Relaxed structures: Sn7Ge3Si2

A uniaxial stress strained Sn7Ge3Si2 along [1-100]. Positive strain is tensile. Indices refer to the conventional cell of the ordered crystal (P3m1). The atoms and the rest of the lattice relaxed, so that the only stress is the imposed one.

Sn7Ge3Si2 (P3m1), -0.8% uniaxial strain along [1-100], relaxed in PBE (VASP):
{"group": "Cm", "cell": {"a": 7.584, "b": 4.432, "c": 21.723, "beta": 90.11}, "sites": [["Ge", "2a", 0.3329, 0, 0.4228], ["Ge", "2a", 0.498, 0.5, 0.2582], ["Ge", "2a", 0.4989, 0.5, 0.1431], ["Si", "2a", 0.1677, 0.5, 0.454], ["Si", "2a", 0.1681, 0.5, 0.5629], ["Sn", "2a", 0.0005, 0, 0.7329], ["Sn", "2a", 0.0028, 0, 0.6007], ["Sn", "2a", 0.1637, 0.5, 0.1028], ["Sn", "2a", 0.1669, 0.5, 0.9707], ["Sn", "2a", 0.3307, 0, 0.917], ["Sn", "2a", 0.333, 0, 0.2985], ["Sn", "2a", 0.3368, 0, 0.7862]]}

Sn7Ge3Si2 (P3m1), -1.6% uniaxial strain along [1-100], relaxed in PBE (VASP):
{"group": "Cm", "cell": {"a": 7.523, "b": 4.443, "c": 21.75, "beta": 90.08}, "sites": [["Ge", "2a", 0.3326, 0, 0.5772], ["Ge", "2a", 0.4977, 0.5, 0.7419], ["Ge", "2a", 0.4995, 0.5, 0.8567], ["Si", "2a", 0.1676, 0.5, 0.546], ["Si", "2a", 0.1676, 0.5, 0.4373], ["Sn", "2a", 0.0032, 0, 0.3993], ["Sn", "2a", 0.1635, 0.5, 0.8972], ["Sn", "2a", 0.1676, 0.5, 0.0291], ["Sn", "2a", 0.3304, 0, 0.0831], ["Sn", "2a", 0.3335, 0, 0.7013], ["Sn", "2a", 0.337, 0, 0.2137], ["Sn", "2a", 0.4998, 0.5, 0.2673]]}

Sn7Ge3Si2 (P3m1), -2.4% uniaxial strain along [1-100], relaxed in PBE (VASP):
{"group": "Cm", "cell": {"a": 7.462, "b": 4.453, "c": 21.78, "beta": 90.27}, "sites": [["Ge", "2a", 0.3325, 0, 0.5772], ["Ge", "2a", 0.497, 0.5, 0.7419], ["Ge", "2a", 0.4999, 0.5, 0.8566], ["Si", "2a", 0.1675, 0.5, 0.4374], ["Si", "2a", 0.1677, 0.5, 0.546], ["Sn", "2a", 0.0038, 0, 0.3993], ["Sn", "2a", 0.163, 0.5, 0.8972], ["Sn", "2a", 0.1681, 0.5, 0.0289], ["Sn", "2a", 0.3298, 0, 0.0832], ["Sn", "2a", 0.3337, 0, 0.7012], ["Sn", "2a", 0.3377, 0, 0.2136], ["Sn", "2a", 0.4994, 0.5, 0.2675]]}

Sn7Ge3Si2 (P3m1), -2.4% uniaxial strain along [1-100], other dimensions held, relaxed in PBE (VASP):
{"group": "Cm", "cell": {"a": 7.462, "b": 4.414, "c": 21.649, "beta": 90.0}, "sites": [["Ge", "2a", 0.3325, 0, 0.4229], ["Ge", "2a", 0.4968, 0.5, 0.2582], ["Ge", "2a", 0.4991, 0.5, 0.1434], ["Si", "2a", 0.1678, 0.5, 0.4538], ["Si", "2a", 0.1683, 0.5, 0.5626], ["Sn", "2a", 0.0001, 0, 0.7324], ["Sn", "2a", 0.0041, 0, 0.6006], ["Sn", "2a", 0.1627, 0.5, 0.1028], ["Sn", "2a", 0.1677, 0.5, 0.9712], ["Sn", "2a", 0.3301, 0, 0.9168], ["Sn", "2a", 0.333, 0, 0.2988], ["Sn", "2a", 0.3377, 0, 0.7864]]}
